Relaxed structures: CoCuSi2

Films of CoCuSi2 with (100) faces were cut to different thicknesses. Each has the bulk's composition, and bare surfaces. Indices refer to the conventional cell of the ordered crystal (Pmn21). The in-plane lattice was held at the bulk's, and all atoms relaxed.

CoCuSi2 (Pmn21), relaxed in PBEsol (VASP):
{"group": "Pmn2_1", "cell": {"a": 3.408, "b": 5.114, "c": 5.562}, "sites": [["Co", "2a", 0, 0.7567, 0.8123], ["Cu", "2a", 0, 0.268, 0.6824], ["Si", "2a", 0, 0.4163, 0.0904], ["Si", "2a", 0, 0.9355, 0.4149]]}

The (100) surface of CoCuSi2 (Pmn21), 5.1 Å film, relaxed in PBEsol (VASP):
12
Lattice="5.1142 0 0 0 5.5624 0 0 0 16.3979" pbc="T T F"
Cu 1.381 4.535 6.473
Si 2.183 2.361 6.564
Si 4.712 0.35 6.66
Co 3.895 3.832 6.776
Co 1.235 1.079 8.199
Cu 3.773 1.777 8.199
Si 0.415 3.245 8.199
Si 2.841 5.116 8.199
Co 3.895 3.832 9.622
Si 4.712 0.35 9.737
Si 2.183 2.361 9.834
Cu 1.381 4.535 9.924

The (100) surface of CoCuSi2 (Pmn21), 6.8 Å film, relaxed in PBEsol (VASP):
16
Lattice="5.1142 0 0 0 5.5624 0 0 0 18.0969" pbc="T T F"
Si 4.674 0.406 6.521
Si 2.206 2.341 6.509
Cu 1.397 4.549 6.498
Co 3.924 3.831 6.621
Co 1.248 1.07 8.093
Cu 3.758 1.757 8.243
Si 0.327 3.261 8.175
Si 2.976 5.035 8.209
Si 4.787 0.48 9.922
Si 2.138 2.254 9.888
Cu 1.356 4.538 9.854
Co 3.866 3.851 10.004
Co 1.19 1.05 11.476
Cu 3.717 1.768 11.599
Si 0.44 3.188 11.576
Si 2.909 5.122 11.587

The (100) surface of CoCuSi2 (Pmn21), 8.5 Å film, relaxed in PBEsol (VASP):
20
Lattice="5.1142 0 0 0 5.5624 0 0 0 19.7958" pbc="T T F"
Si 2.229 2.345 6.536
Cu 1.386 4.546 6.495
Si 4.668 0.395 6.567
Co 3.912 3.832 6.694
Co 1.232 1.065 8.113
Si 0.363 3.248 8.169
Si 2.926 5.076 8.209
Cu 3.757 1.77 8.283
Si 4.817 0.452 9.898
Si 2.075 2.249 9.898
Co 3.861 3.843 9.898
Cu 1.364 4.528 9.898
Cu 3.757 1.77 11.513
Si 0.363 3.248 11.627
Si 2.926 5.076 11.587
Co 1.232 1.065 11.683
Co 3.912 3.832 13.101
Si 4.668 0.395 13.229
Si 2.229 2.345 13.26
Cu 1.386 4.546 13.3

The (100) surface of CoCuSi2 (Pmn21), 10.2 Å film, relaxed in PBEsol (VASP):
24
Lattice="5.1142 0 0 0 5.5624 0 0 0 21.4948" pbc="T T F"
Si 2.211 2.338 6.533
Cu 1.388 4.545 6.499
Si 4.69 0.394 6.566
Co 3.915 3.827 6.704
Co 1.245 1.067 8.162
Si 0.378 3.247 8.18
Si 2.93 5.084 8.203
Cu 3.765 1.771 8.257
Si 4.804 0.461 9.886
Si 2.111 2.272 9.905
Co 3.878 3.83 9.882
Cu 1.374 4.539 9.916
Co 1.236 1.049 11.613
Cu 3.741 1.758 11.578
Si 0.31 3.242 11.609
Si 3.003 5.053 11.59
Cu 1.349 4.552 13.238
Si 4.736 0.466 13.315
Si 2.184 2.303 13.291
Co 3.869 3.848 13.332
Co 1.2 1.046 14.791
Si 0.424 3.175 14.928
Cu 3.726 1.763 14.996
Si 2.903 5.119 14.962
